Relaxed structures: GaSe

In a sheet of strained GaSe, one Ga atom in 18 was replaced by Si or Pb. All runs used one cell of 36 atoms, in which the atoms relaxed at a fixed lattice.

Si substituting for Ga in a sheet of GaSe, under +2% of biaxial strain in its plane, 1 in 18, spin-polarized, relaxed in PBEsol (GPAW):
36
Lattice="-5.7407 -9.9433 0 11.4815 0 0 0 0 17.821" pbc="T T F"
Se 0 -8.831 6.528
Se -1.908 -5.528 6.528
Se 1.908 -5.528 6.528
Se 5.741 -5.516 6.517
Se 3.834 -2.214 6.517
Se 7.647 -2.214 6.517
Se -3.837 -8.844 6.608
Se 3.837 -8.844 6.608
Se 0 -2.199 6.608
Ga 0 -6.629 7.689
Ga 3.831 -6.597 7.684
Ga 7.651 -6.597 7.684
Ga 1.943 -3.327 7.684
Ga 5.741 -3.314 7.678
Ga 9.538 -3.327 7.684
Ga 0 0 7.736
Ga 3.853 -0.019 7.684
Ga 7.628 -0.019 7.684
Ga 0 -6.629 10.135
Ga 3.835 -6.575 10.127
Ga 7.647 -6.575 10.127
Ga 1.964 -3.335 10.127
Ga 5.741 -3.314 10.131
Ga 9.518 -3.335 10.127
Ga 3.87 -0.033 10.127
Ga 7.611 -0.033 10.127
Si 0 0 10.189
Se -3.891 -8.875 11.195
Se 3.891 -8.875 11.195
Se 0 -2.136 11.195
Se 0 -8.83 11.301
Se -1.906 -5.528 11.301
Se 1.906 -5.528 11.301
Se 5.741 -5.509 11.303
Se 3.84 -2.217 11.303
Se 7.641 -2.217 11.303

Pb substituting for Ga in a sheet of GaSe, under +2% of biaxial strain in its plane, 1 in 18, spin-polarized, relaxed in PBEsol (GPAW):
36
Lattice="-5.7407 -9.9433 0 11.4815 0 0 0 0 17.821" pbc="T T F"
Se -3.751 -8.794 6.429
Se 3.751 -8.794 6.429
Se 0 -2.298 6.429
Se 0 -8.842 6.548
Se -1.917 -5.522 6.548
Se 1.917 -5.522 6.548
Se 5.741 -5.529 6.553
Se 3.823 -2.207 6.553
Se 7.659 -2.207 6.553
Ga 0 0 7.409
Ga -1.927 -9.932 7.684
Ga 1.927 -9.932 7.684
Ga -3.824 -6.645 7.684
Ga 0 -6.629 7.689
Ga 3.824 -6.645 7.684
Ga -1.898 -3.309 7.684
Ga 1.898 -3.309 7.684
Ga 5.741 -3.314 7.696
Ga -1.907 -9.918 10.136
Ga 1.907 -9.918 10.136
Ga -3.802 -6.636 10.136
Ga 0 -6.629 10.13
Ga 3.802 -6.636 10.136
Ga -1.895 -3.333 10.136
Ga 1.895 -3.333 10.136
Ga 5.741 -3.314 10.135
Pb 0 0 10.227
Se 0 -8.842 11.269
Se -1.917 -5.522 11.269
Se 1.917 -5.522 11.269
Se 5.741 -5.536 11.26
Se 3.817 -2.203 11.26
Se 7.665 -2.203 11.26
Se -3.598 -8.706 11.462
Se 3.598 -8.706 11.462
Se 0 -2.474 11.462
